Relaxed structures: InGaSb2

One point defect at a time was put into InGaSb2: Ga vacancy; In vacancy; Ga-on-Sb antisite (next to 1 Ga and 3 In). The perfect cell has 28 atoms. Its lattice was held, and the atoms relaxed.

A neutral Ga vacancy in InGaSb2 (R3m), 28-atom cell, relaxed in PBE (VASP):
{"group": "R3", "cell": {"a": 12.025, "c": 22.313}, "sites": [["Ga", "9b", 0.051, 0.2414, 0.5415], ["Ga", "9b", 0.1378, 0.7116, 0.875], ["In", "3a", 0, 0, 0.3778], ["In", "9b", 0.0418, 0.217, 0.0396], ["In", "9b", 0.142, 0.7145, 0.3802], ["Sb", "3a", 0, 0, 0.5062], ["Sb", "3a", 0, 0, 0.962], ["Sb", "9b", 0.045, 0.2353, 0.1702], ["Sb", "9b", 0.0484, 0.2398, 0.6634], ["Sb", "9b", 0.1432, 0.718, 0.9965], ["Sb", "9b", 0.1508, 0.7126, 0.51]]}

A neutral In vacancy in InGaSb2 (R3m), 28-atom cell, relaxed in PBE (VASP):
{"group": "R3", "cell": {"a": 12.025, "c": 22.313}, "sites": [["Ga", "3a", 0, 0, 0.4462], ["Ga", "9b", 0.0453, 0.2302, 0.1121], ["Ga", "9b", 0.1462, 0.7127, 0.4484], ["In", "9b", 0.0638, 0.2527, 0.6112], ["In", "9b", 0.1395, 0.7235, 0.9479], ["Sb", "3a", 0, 0, 0.0651], ["Sb", "3a", 0, 0, 0.5676], ["Sb", "9b", 0.048, 0.24, 0.7408], ["Sb", "9b", 0.0539, 0.2415, 0.2339], ["Sb", "9b", 0.14, 0.7137, 0.0776], ["Sb", "9b", 0.1781, 0.7005, 0.5696]]}

A neutral Ga-on-Sb antisite (next to 1 Ga and 3 In) in InGaSb2 (R3m), 28-atom cell, spin-polarized, relaxed in PBE (VASP):
{"group": "R3", "cell": {"a": 12.025, "c": 22.313}, "sites": [["Ga", "3a", 0, 0, 0.8784], ["Ga", "3a", 0, 0, 0.989], ["Ga", "9b", 0.0498, 0.2399, 0.5414], ["Ga", "9b", 0.1424, 0.7142, 0.8747], ["In", "3a", 0, 0, 0.3767], ["In", "9b", 0.0424, 0.2192, 0.0428], ["In", "9b", 0.1429, 0.718, 0.3751], ["Sb", "3a", 0, 0, 0.5051], ["Sb", "9b", 0.0475, 0.2381, 0.1713], ["Sb", "9b", 0.0519, 0.2424, 0.6624], ["Sb", "9b", 0.1437, 0.7137, 0.5035], ["Sb", "9b", 0.1451, 0.7213, 0.9958]]}
